SrMnCr4O8 (Imm2)

The starting structure is that of BaCaGa4O8 (Imm2), with Ga replaced by Cr, Ca replaced by Mn, and Ba replaced by Sr.

Method
VASP relaxed the atoms and the lattice in PBE+U, with PBE PAW potentials (O, Cr_pv, Mn_pv, Sr_sv), a 520 eV cutoff, Gaussian smearing of 0.05 eV, U = 3.7 eV on Cr d, U = 3.9 eV on Mn d and 5×5×5 k-points along the computed cell's own vectors. The spins are collinear and spin–orbit coupling is left out, so no moment has an orbital part. An atom's moment is the part within a sphere round it, so the atoms' moments needn't add up to the cell's. In a test, such moments on V to Ni lay typically 0.2 to 0.4 μB from measured ordered moments.

Computing times, on virtual CPUs of a shared Intel Xeon server
Method | k-points | Work | Runs | Total CPU time
PBE+U (VASP) | 5×5×5 | 1 cell of 14 atoms, relaxed | 21 | 5.8 h
A total includes any relaxation, mostly from another method's geometry, and further runs for band edges, spin states, other properties or references, whose cells and meshes can differ.

A machine-learned potential finds that the relaxed structure, once disturbed, distorts and gains about 9 meV per atom or more. The atoms moved far, or the cell changed much in shape, as it relaxed. So its bonds may not be those of the starting structure. The relaxed crystal lies within 0.1 Å of the higher symmetry Immm. In a test of crystals so near a higher symmetry, about one in twenty had stopped over 1 meV per atom short of its minimum. The PBE+U formation energy is against the pure elements, each relaxed by the same method but with no U on Cr or Mn. It includes the fitted corrections of Wang et al. (2021) that the Materials Project uses: −0.687 eV for each O, −1.999 eV for each Cr and −1.668 eV for each Mn. In a test on known compounds, such values lay typically 0.05 eV per atom from measured enthalpies, and over 0.18 in one case of ten. It doesn't show whether the crystal is stable against other compounds.

Structure
The crystal is orthorhombic (Imm2). Its 14-atom cell in fractional coordinates:
a, b, c = 7.504, 7.504, 7.504 Å; α, β, γ = 113.35°, 74.49°, 150.57°
O 0.2115 0.2564 0.3945
O 0.862 0.817 0.6055
O 0.5355 0.3387 0.8032
O 0.5355 0.7322 0.1968
O 0.862 0.2564 0.045
O 0.2115 0.817 0.955
O 0.4316 0.0404 0.3913
O 0.6491 0.0404 0.6087
Cr 0.6926 0.2609 0.8805
Cr 0.3804 0.2609 0.5683
Cr 0.3804 0.8121 0.1195
Cr 0.6926 0.8121 0.4317
Mn 0.0392 0.5392 0.5
Sr 0.0357 0.0357 0

Spin moments in μB, in the same order of atoms:
PBE+U: −0.02 −0.02 0.01 0.01 −0.02 −0.02 −0.04 −0.04 2.95 2.95 2.95 2.95 4.67 0.01

Results
Net spin moment of the 14-atom cell: PBE+U gives 17.00 μB
Formation energy: PBE+U gives −2.208 eV/atom
Volume: PBE+U gives 13.41 Å³ per atom

In PBE+U the state given has parallel spins, and a gap at the computed k-points. Its spins started with sizes of 4 μB on Cr and 5 μB on Mn. The crystal was relaxed from a start with parallel spins. No other order was tried, so the true one is left open. The relaxation kept the symmetry of the atoms and their starting spins. Any distortions of under 0.02 Å were then averaged out.